Computed properties of AgSnMnTe3 (P21/m)

The starting structure is a calculated one from the Alexandria database (agm005033123).

PBEsol: plane-wave DFT (our DFT code), gave the structure
HSE06: hybrid DFT (our DFT code), at the PBEsol geometry
r2SCAN: meta-GGA DFT (VASP), at the PBEsol geometry

Computing times, on virtual CPUs of a shared AMD EPYC server
Method | k-points | One run
PBEsol (our DFT code) | 4×8×3 | 70 s on 2 CPUs
r2SCAN (VASP) | 4×8×3 | not given
HSE06 (our DFT code) | 4×8×3 | 72 s on 12 CPUs
HISS (our DFT code) | 4×8×3 | 74 s on 12 CPUs
PBEsol+DMFT (w2dynamics) | 8×4×4 | not given
One run is the wall time to compute the 12-atom cell from scratch, at fixed geometry with those k-points, plus any analysis of its bands, orbitals and charges, which differs between methods. DMFT's k-points and times are for primitive cells, which can have fewer atoms, and one run covers its bands and all the iterations of its loop.

The formation energy's elemental references include antiferromagnetic fcc Mn. HSE06 tends to make a metal's bands too wide and its moments too large, so a GGA is often nearer to measurement. Bulk AgSnMnTe3 was computed with parallel spins. At its relaxed geometry under PBEsol, the lower of two antiparallel starts ends within 15 meV per magnetic atom, so the true order is left open.

The crystal is monoclinic (P21/m). Its primitive cell in extended XYZ format, in Å:
12
Lattice="7.9599 0 0.1321 0 4.0567 0 -3.2729 0 9.1844" pbc="T T T"
Mn 3.368 3.043 6.241
Mn 1.319 1.014 3.075
Ag 0.379 3.043 0.901
Ag 4.308 1.014 8.416
Sn -0.601 3.043 7.119
Sn 5.288 1.014 2.198
Te -0.586 3.043 3.442
Te 5.273 1.014 5.875
Te 3.21 3.043 3.495
Te 1.477 1.014 5.821
Te 2.424 3.043 8.909
Te 2.263 1.014 0.407

Property | Method and value
Formation energy (eV/atom) | PBEsol gives −0.093
Spin moment per atom (μB) | PBEsol gives 0.67, HSE06 gives 0.67, r2SCAN gives 0.67
Volume per atom (Å³) | PBEsol gives 24.86
Bulk modulus (GPa) | PBEsol gives 49

It has no band gap in PBEsol, and the states at the Fermi level are mainly Te p and Mn d. It has none in HSE06 or HISS either. r2SCAN in our DFT code has no result, as it relaxes the parent to another structure. The machine-learned potential PET-OMat-S has no result, as it relaxes the parent to another structure. Dynamical mean-field theory (PBEsol+DMFT in w2dynamics; U = 6 eV and J = 0.76 eV on Mn d; a static U of 2 eV on Te p) describes the paramagnet at 600 K. Such results depend on U and J, and some true Mott insulators stay metals. The paramagnet is a bad metal, in which d electrons of Mn scatter too strongly to form quasiparticles, so it has no mass enhancement. It has unscreened d moments of up to 3.7 μB.

At 0 K, PBEsol finds no imaginary vibration at the zone centre.